Ga4TeSe3 (Cm)

The starting structure is that of GaSe (P-6m2), with 1/4 of the Se replaced by Te in one ordered arrangement.

How was it computed?
VASP relaxed the cell in r2SCAN+D3(BJ), with PBE PAW potentials (Ga_d, Se, Te), a 450 eV cutoff, Gaussian smearing of 0.02 eV. That geometry also served for the hybrid PBE0@PBE (GPAW).

Computing times, on virtual CPUs of a shared server
Method | k-points | One run
r2SCAN+D3(BJ) (VASP) | 7×4×7 | not given
r2SCAN+D3(BJ) (GPAW) | 7×4×7 | 18 min on 8 CPUs
r2SCAN (VASP) | 7×4×7 | not given
PBE0@PBE (GPAW) | 4×2×4 | 17 min on 4 CPUs
One run is the wall time to compute the 16-atom cell from scratch, at fixed geometry with those k-points, plus any analysis of its bands, orbitals and charges, which differs between methods.

Spin-orbit coupling is left out of the properties listed below, though the crystal holds Te.

What does the calculation predict?
Band gap (eV): r2SCAN+D3(BJ) gives 1.13, PBE0@PBE gives 2.01
Formation energy (eV/atom): r2SCAN+D3(BJ) gives −0.597
Volume per atom (Å³): r2SCAN+D3(BJ) gives 26.03
Harmonic-mean electron mass (m_e): r2SCAN+D3(BJ) gives 0.170

In r2SCAN+D3(BJ) the gap is direct; the valence edge is mainly Se p and Ga p; the conduction edge is mainly Ga s and Se s. LDA in the program VASP disagrees on the band gap, giving 0.53 eV. PBE+D3(BJ) in the program GPAW disagrees on the band gap, giving 0.56 eV.

What is known of its stability?
At 0 K, the machine-learned potential MACE-MPA-0+D3(BJ) finds no imaginary vibration in a supercell of 64 atoms.

Where are the atoms?
The crystal is monoclinic (Cm). Its primitive cell in extended XYZ format, in Å:
16
Lattice="0 3.8406 0 -1.2438 0 6.5159 15.3971 -1.9203 6.5375" pbc="T T T"
Ga 0.084 0 6.794
Ga 13.715 0 9.683
Ga 5.646 1.92 6.785
Ga 8.02 1.92 7.283
Ga 0.707 1.92 3.556
Ga 14.339 1.92 6.333
Ga 6.269 0 3.502
Ga 8.663 0 3.927
Se 1.4 1.92 5.937
Se 8.734 1.92 9.622
Se 4.117 1.92 8.737
Se 12.187 0 11.589
Se 2.001 0 2.666
Se 4.771 0 5.478
Te 12.597 1.92 8.308
Te 9.562 0 6.399